Relaxed structures: Ge3SiC4

In Ge3SiC4, every Ge atom was replaced by Ti, Sn or Ta. Each began in the structure of Ge3SiC4, and the atoms and the lattice relaxed within its symmetry.

Ge3SiC4 (P-6m2), relaxed in r2SCAN+rVV10 (VASP):
{"group": "P-6m2", "cell": {"a": 3.183, "c": 13.738}, "sites": [["C", "1c", "1/3", "2/3", 0], ["C", "1d", "1/3", "2/3", 0.5], ["C", "2g", 0, 0, 0.2531], ["Ge", "1a", 0, 0, 0], ["Ge", "2i", "2/3", "1/3", 0.2534], ["Si", "1b", 0, 0, 0.5]]}

Ge3SiC4 (P-6m2), relaxed in rev-vdW-DF2 (VASP):
{"group": "P-6m2", "cell": {"a": 3.201, "c": 13.705}, "sites": [["C", "1c", "1/3", "2/3", 0], ["C", "1d", "1/3", "2/3", 0.5], ["C", "2g", 0, 0, 0.2556], ["Ge", "1a", 0, 0, 0], ["Ge", "2i", "2/3", "1/3", 0.2558], ["Si", "1b", 0, 0, 0.5]]}

Ti3SiC4 (P-6m2), unstable to distortion according to a learned potential, relaxed in rev-vdW-DF2 (VASP):
{"group": "P-6m2", "cell": {"a": 3.443, "c": 8.866}, "sites": [["C", "1c", "1/3", "2/3", 0], ["C", "1d", "1/3", "2/3", 0.5], ["C", "2g", 0, 0, 0.2512], ["Si", "1b", 0, 0, 0.5], ["Ti", "1a", 0, 0, 0], ["Ti", "2i", "2/3", "1/3", 0.2633]]}

Sn3SiC4 (P-6m2), unstable to distortion according to a learned potential, relaxed in rev-vdW-DF2 (VASP):
{"group": "P-6m2", "cell": {"a": 3.53, "c": 11.736}, "sites": [["C", "1c", "1/3", "2/3", 0], ["C", "1d", "1/3", "2/3", 0.5], ["C", "2g", 0, 0, 0.3284], ["Si", "1b", 0, 0, 0.5], ["Sn", "1a", 0, 0, 0], ["Sn", "2i", "2/3", "1/3", 0.2649]]}

Ti3SiC4 (P-6m2), held on the lattice of Ge3SiC4, relaxed in r2SCAN+rVV10 (VASP):
{"group": "P-6m2", "cell": {"a": 3.183, "c": 13.766}, "sites": [["C", "1c", "1/3", "2/3", 0], ["C", "1d", "1/3", "2/3", 0.5], ["C", "2g", 0, 0, 0.2026], ["Si", "1b", 0, 0, 0.5], ["Ti", "1a", 0, 0, 0], ["Ti", "2i", "2/3", "1/3", 0.1708]]}

Ti3SiC4 (P-6m2), held on the lattice of Ge3SiC4, relaxed in rev-vdW-DF2 (VASP):
{"group": "P-6m2", "cell": {"a": 3.201, "c": 13.719}, "sites": [["C", "1c", "1/3", "2/3", 0], ["C", "1d", "1/3", "2/3", 0.5], ["C", "2g", 0, 0, 0.2003], ["Si", "1b", 0, 0, 0.5], ["Ti", "1a", 0, 0, 0], ["Ti", "2i", "2/3", "1/3", 0.1682]]}
